Orthorhombic Ti3Mo5 from first principles

This crystal was derived from Ti3Co5 (Cmmm) by replacing Co by Mo, then relaxing it anew from a structure of space group Pbam.

We optimised the atoms and lattice with plane-wave r2SCAN in VASP, keeping the symmetry. For comparison we relaxed it with PBEsol (VASP) and the machine-learned potential PET-MAD-S 1.6.

Computing times, on virtual CPUs of a shared Intel Xeon server
Method | k-points | One run
r2SCAN (VASP) | 6×3×7 | not given
r2SCAN (GPAW) | 6×3×7 | 9.8 min on 8 CPUs
PBEsol (VASP) | 6×3×7 | not given
OFR2 (VASP) | 6×3×7 | not given
PET-MAD-S 1.6 | n/a | under 1 s on 1 CPU
One run is the wall time to compute the 16-atom cell from scratch, at fixed geometry with those k-points, plus any analysis of its bands, orbitals and charges, which differs between methods.

The density of states is a broadened average over interpolated bands, and can be 20% or more from the value at the Fermi level itself.

data_Ti3Mo5
_symmetry_space_group_name_H-M 'Pbam'
_symmetry_Int_Tables_number 55
_cell_length_a 5.346
_cell_length_b 10.504
_cell_length_c 4.523
_cell_angle_alpha 90
_cell_angle_beta 90
_cell_angle_gamma 90
loop_
_atom_site_label
_atom_site_fract_x
_atom_site_fract_y
_atom_site_fract_z
Ti1 0 0 0
Ti2 0.1661 0.3891 0.5
Mo1 0 0.5 0
Mo2 0.3487 0.2403 0
Mo3 0.1651 0.1324 0.5

Method | Formation energy (eV/atom) | Volume per atom (Å³) | Bulk modulus (GPa) | Density of states within 0.4 eV of E_F (states/eV per atom)
r2SCAN | −0.030 | 15.88 | n/a | 0.89
PBEsol | −0.044 | 15.43 | n/a | 0.92
PET-MAD-S 1.6 | −0.066 | 16.01 | 172 | n/a

It has no band gap in r2SCAN, and the states at the Fermi level are mainly Mo d and Ti d.

At 0 K, PET-MAD-S 1.6 finds no imaginary vibration in a supercell of 64 atoms. In r2SCAN another structure, of space group P4/mmm, lies 85 meV/atom lower.